Relaxed structures: RuNbO4

In RuNbO4, every Nb atom was replaced by V or Ta. Each began in the structure of RuNbO4, and the atoms and the lattice relaxed within its symmetry.

RuNbO4 (Cmmm), unstable to distortion according to a learned potential, relaxed in LDA (VASP):
{"group": "Cmmm", "cell": {"a": 6.444, "b": 6.542, "c": 3.077}, "sites": [["Nb", "2a", 0, 0, 0], ["O", "4g", 0.1923, 0.5, 0], ["O", "4j", 0, 0.1962, 0.5], ["Ru", "2c", 0, 0.5, 0.5]]}

RuNbO4 (Cmmm), unstable to distortion according to a learned potential, relaxed in PBE (SIESTA):
{"group": "Cmmm", "cell": {"a": 6.565, "b": 6.67, "c": 3.13}, "sites": [["Nb", "2a", 0, 0, 0], ["O", "4g", 0.1939, 0.5, 0], ["O", "4j", 0, 0.1941, 0.5], ["Ru", "2c", 0, 0.5, 0.5]]}

RuVO4 (Cmmm), relaxed in LDA (VASP):
{"group": "Cmmm", "cell": {"a": 6.469, "b": 6.569, "c": 2.733}, "sites": [["O", "4h", 0.2003, 0, 0.5], ["O", "4i", 0, 0.285, 0], ["Ru", "2c", 0, 0.5, 0.5], ["V", "2a", 0, 0, 0]]}

RuTaO4 (Cmmm), relaxed in LDA (VASP):
{"group": "Cmmm", "cell": {"a": 6.436, "b": 6.544, "c": 3.095}, "sites": [["O", "4g", 0.1927, 0.5, 0], ["O", "4j", 0, 0.1944, 0.5], ["Ru", "2c", 0, 0.5, 0.5], ["Ta", "2a", 0, 0, 0]]}

RuTaO4 (Cmmm), relaxed in PBE (SIESTA):
{"group": "Cmmm", "cell": {"a": 6.55, "b": 6.665, "c": 3.143}, "sites": [["O", "4g", 0.1956, 0.5, 0], ["O", "4j", 0, 0.1914, 0.5], ["Ru", "2c", 0, 0.5, 0.5], ["Ta", "2a", 0, 0, 0]]}

RuVO4 (Cmmm), held on the lattice of RuNbO4, spin-polarized, relaxed in LDA (VASP):
{"group": "Cmmm", "cell": {"a": 6.444, "b": 6.542, "c": 3.077}, "sites": [["O", "4g", 0.1976, 0.5, 0], ["O", "4j", 0, 0.1905, 0.5], ["Ru", "2c", 0, 0.5, 0.5], ["V", "2a", 0, 0, 0]]}
